Relaxed structures: MnCoGa

In MnCoGa, every Co atom was replaced by Fe, Ni or Ir. Each began in the structure of MnCoGa, and the atoms and the lattice relaxed within its symmetry.

MnCoGa (I4mm), spin-polarized, relaxed in PBEsol (doubtful):
{"group": "I4mm", "cell": {"a": 2.971, "c": 8.237}, "sites": [["Co", "2a", 0, 0, 0.6596], ["Ga", "2a", 0, 0, 0.3219], ["Mn", "2a", 0, 0, 0.0003]]}

MnCoGa (I4mm), spin-polarized, relaxed in HSE12s (doubtful):
{"group": "I4mm", "cell": {"a": 3.115, "c": 9.2}, "sites": [["Co", "2a", 0, 0, 0.667], ["Ga", "2a", 0, 0, 0.3106], ["Mn", "2a", 0, 0, 0.0042]]}

MnFeGa (I4mm), spin-polarized, relaxed in PBEsol:
{"group": "I4mm", "cell": {"a": 2.992, "c": 7.999}, "sites": [["Fe", "2a", 0, 0, 0.6547], ["Ga", "2a", 0, 0, 0.3251], ["Mn", "2a", 0, 0, 0.0021]]}

MnFeGa (I4mm), spin-polarized, relaxed in r2SCAN (doubtful):
{"group": "I4mm", "cell": {"a": 3.067, "c": 8.481}, "sites": [["Fe", "2a", 0, 0, 0.663], ["Ga", "2a", 0, 0, 0.3211], ["Mn", "2a", 0, 0, 0.9977]]}

MnFeGa (I4mm), spin-polarized, relaxed in HSE12s (doubtful):
{"group": "I4mm", "cell": {"a": 3.176, "c": 9.107}, "sites": [["Fe", "2a", 0, 0, 0.663], ["Ga", "2a", 0, 0, 0.32], ["Mn", "2a", 0, 0, 0.9987]]}

MnNiGa (I4mm), spin-polarized, relaxed in r2SCAN (doubtful):
{"group": "I4mm", "cell": {"a": 2.821, "c": 9.827}, "sites": [["Ga", "2a", 0, 0, 0.3144], ["Mn", "2a", 0, 0, 0.0022], ["Ni", "2a", 0, 0, 0.6652]]}

MnIrGa (I4mm), held on the lattice of MnCoGa, spin-polarized, relaxed in PBEsol:
{"group": "I4mm", "cell": {"a": 2.971, "c": 8.237}, "sites": [["Ga", "2a", 0, 0, 0.3334], ["Ir", "2a", 0, 0, 0.6603], ["Mn", "2a", 0, 0, 0.9881]]}

MnIrGa (I4mm), held on the lattice of MnCoGa, spin-polarized, relaxed in r2SCAN (doubtful):
{"group": "I4mm", "cell": {"a": 3.046, "c": 8.276}, "sites": [["Ga", "2a", 0, 0, 0.3269], ["Ir", "2a", 0, 0, 0.6641], ["Mn", "2a", 0, 0, 0.9908]]}

MnIrGa (I4mm), held on the lattice of MnCoGa, spin-polarized, relaxed in HSE12s (doubtful):
{"group": "I4mm", "cell": {"a": 3.113, "c": 9.202}, "sites": [["Ga", "2a", 0, 0, 0.3115], ["Ir", "2a", 0, 0, 0.6732], ["Mn", "2a", 0, 0, 0.9971]]}
